Computed properties of AgAuZnSiS4 (I-4)

This crystal was modelled from AgCuZnSiTe4 (I-4) by replacing Cu by Au, then replacing Te by S.

HSE06: hybrid DFT (VASP), gave the structure
G0W0@HSE06: many-body GW (VASP), at the HSE06 geometry
r2SCAN: meta-GGA DFT (VASP), relaxed for itself

Computing times, on virtual CPUs of a shared Intel Xeon server
Method | k-points | One run
HSE06 (VASP) | 3×3×3 | 5.3 min on 4 CPUs
r2SCAN (VASP) | 6×6×6 | 3.6 min on 4 CPUs
MN15 (VASP) | 4×4×4 | 7.1 min on 16 CPUs
G0W0@HSE06 (VASP) | 3×3×3 | 40 min on 16 CPUs
evGW0@r2SCAN (VASP) | 3×3×3 | 20 min on 16 CPUs
One run is the wall time to compute the 8-atom cell from scratch, at fixed geometry with those k-points, plus any analysis of its bands, orbitals and charges, which differs between methods. Semilocal runs correct the energies, forces and stresses of HSE06 (VASP) for a coarse k-mesh, and a single run's time leaves them out.

A machine-learned potential finds that this structure, once disturbed, distorts and gains at least 14 meV per atom. The G0W0@HSE06 k-mesh misses a band edge, which was reached by a step of 0.21 eV along the r2SCAN bands. The formation energy's elemental references include the S8 molecule. The HSE06 k-mesh is coarse, which can put its gap about 0.05 eV off.

data_AgAuZnSiS4
_symmetry_space_group_name_H-M 'I-4'
_symmetry_Int_Tables_number 82
_cell_length_a 5.299
_cell_length_b 5.299
_cell_length_c 11.844
_cell_angle_alpha 90
_cell_angle_beta 90
_cell_angle_gamma 90
loop_
_atom_site_label
_atom_site_fract_x
_atom_site_fract_y
_atom_site_fract_z
Si1 0 0.5 0.25
Au1 0 0 0.5
Zn1 0.5 0 0.25
Ag1 0 0 0
S1 0.2278 0.2662 0.3564

Band gap (eV): HSE06 gives 1.95, G0W0@HSE06 gives 2.17, r2SCAN gives 1.26
Formation energy (eV/atom): HSE06 gives −0.484, r2SCAN gives −0.496
Volume per atom (Å³): HSE06 gives 20.78, r2SCAN gives 20.54
Harmonic-mean electron mass (m_e): r2SCAN gives 0.200

The self-consistent evGW0@r2SCAN in the program VASP gives a band gap of 1.99 eV. MN15 typically makes a semiconductor's gap 1.1 eV too wide. The hybrid MN15 in the program VASP disagrees on the band gap, giving 3.60 eV. Local-orbital LDA in the program GPAW disagrees on the band gap, giving 0.59 eV.

At 0 K, PBEsol in the program VASP finds it unstable, with imaginary vibration at the zone centre (down to 25i cm⁻¹).